Relaxed structures: Zr2Au

In Zr2Au, one Au atom in 9 was replaced by Ga, Ag or Pt. All runs used one cell of 27 atoms, in which the atoms and the lattice relaxed.

Ga substituting for Au in Zr2Au (I4/mmm), 1 in 9, relaxed in PBE (Quantum ESPRESSO):
{"group": "I4/mmm", "cell": {"a": 9.925, "c": 11.658}, "sites": [["Au", "8h", 0.1661, 0.1661, 0.5], ["Au", "8i", 0, 0.3283, 0], ["Ga", "2a", 0, 0, 0], ["Zr", "4e", 0, 0, 0.3388], ["Zr", "16m", 0.1667, 0.1667, 0.1593], ["Zr", "16n", 0, 0.3337, 0.3399]]}

Ag substituting for Au in Zr2Au (I4/mmm), 1 in 9, relaxed in PBE (Quantum ESPRESSO):
{"group": "I4/mmm", "cell": {"a": 9.897, "c": 11.745}, "sites": [["Ag", "2a", 0, 0, 0], ["Au", "8h", 0.1689, 0.1689, 0.5], ["Au", "8i", 0, 0.3281, 0], ["Zr", "4e", 0, 0, 0.3418], ["Zr", "16m", 0.1662, 0.1662, 0.1628], ["Zr", "16n", 0, 0.3346, 0.3406]]}

Pt substituting for Au in Zr2Au (I4/mmm), 1 in 9, relaxed in PBE (Quantum ESPRESSO):
{"group": "I4/mmm", "cell": {"a": 9.925, "c": 11.603}, "sites": [["Au", "8h", 0.1636, 0.1636, 0.5], ["Au", "8i", 0, 0.3365, 0], ["Pt", "2a", 0, 0, 0], ["Zr", "4e", 0, 0, 0.3359], ["Zr", "16m", 0.1662, 0.1662, 0.1571], ["Zr", "16n", 0, 0.3322, 0.3385]]}
